Relaxed structures: V5RhPt4

Films of V5RhPt4 were cut with (110) or (101) faces. Each has the bulk's composition, and bare surfaces. Indices refer to the conventional cell of the ordered crystal (P4/mmm). On the tetragonal axes of the simpler crystal in which Rh and Pt aren't told apart, (110) is of the type {110} and (101) is of the type {501}. The in-plane lattice was held at the bulk's, and all atoms relaxed.

The (101) surface of V5RhPt4 (P4/mmm), 10.6 Å film, relaxed in r2SCAN:
40
Lattice="19.403 0 0 0 2.6878 0 0 0 23.0919" pbc="T T F"
V 11.064 0 6.516
Pt 2.046 1.344 6.819
Pt 5.224 1.344 6.784
V 15.187 0 7.179
Rh 9.079 1.344 7.375
Pt 12.995 1.344 7.666
V 19.319 0 7.864
V 6.941 0 8.163
Pt 17.094 1.344 8.397
V 3.737 0 8.46
V 10.736 0 8.821
Pt 1.604 1.344 9.418
V 14.772 0 9.47
Pt 5.61 1.344 10.02
Rh 8.497 1.344 10.033
V 18.684 0 10.218
Pt 12.536 1.344 10.379
V 3.4 0 10.965
Pt 16.479 1.344 11.109
V 10.359 0 11.315
V 7.175 0 11.777
Pt 1.054 1.344 11.983
V 14.134 0 12.127
Pt 4.997 1.344 12.712
V 18.252 0 12.874
Rh 9.037 1.344 13.059
Pt 11.923 1.344 13.072
V 2.761 0 13.622
Pt 15.929 1.344 13.674
V 6.798 0 14.271
V 13.796 0 14.632
Pt 0.44 1.344 14.695
V 10.592 0 14.929
V 17.617 0 15.228
Pt 4.538 1.344 15.426
Rh 8.454 1.344 15.716
V 2.346 0 15.913
Pt 12.31 1.344 16.308
Pt 15.488 1.344 16.273
V 6.47 0 16.576

The (101) surface of V5RhPt4 (P4/mmm), 10.6 Å film, relaxed in PBEsol:
40
Lattice="19.2915 0 0 0 2.6739 0 0 0 23.0919" pbc="T T F"
V 10.978 0 6.55
Pt 5.149 1.337 6.784
Pt 2.06 1.337 6.852
V 15.097 0 7.2
Rh 8.993 1.337 7.391
Pt 12.913 1.337 7.698
V 19.226 0 7.869
V 6.859 0 8.159
Pt 17.004 1.337 8.422
V 3.724 0 8.48
V 10.639 0 8.849
Pt 1.599 1.337 9.427
V 14.68 0 9.49
Pt 5.566 1.337 10.04
Rh 8.421 1.337 10.022
V 18.577 0 10.247
Pt 12.448 1.337 10.378
V 3.373 0 11.007
Pt 16.382 1.337 11.113
V 10.283 0 11.306
V 7.15 0 11.786
Pt 1.05 1.337 11.979
V 14.059 0 12.085
Pt 4.985 1.337 12.714
V 18.147 0 12.845
Rh 9.011 1.337 13.07
Pt 11.866 1.337 13.051
V 2.752 0 13.602
Pt 15.834 1.337 13.665
V 6.793 0 14.243
V 13.708 0 14.612
Pt 0.428 1.337 14.67
V 10.574 0 14.933
V 17.498 0 15.223
Pt 4.52 1.337 15.394
Rh 8.44 1.337 15.701
V 2.335 0 15.892
Pt 15.372 1.337 16.24
Pt 12.283 1.337 16.308
V 6.454 0 16.542
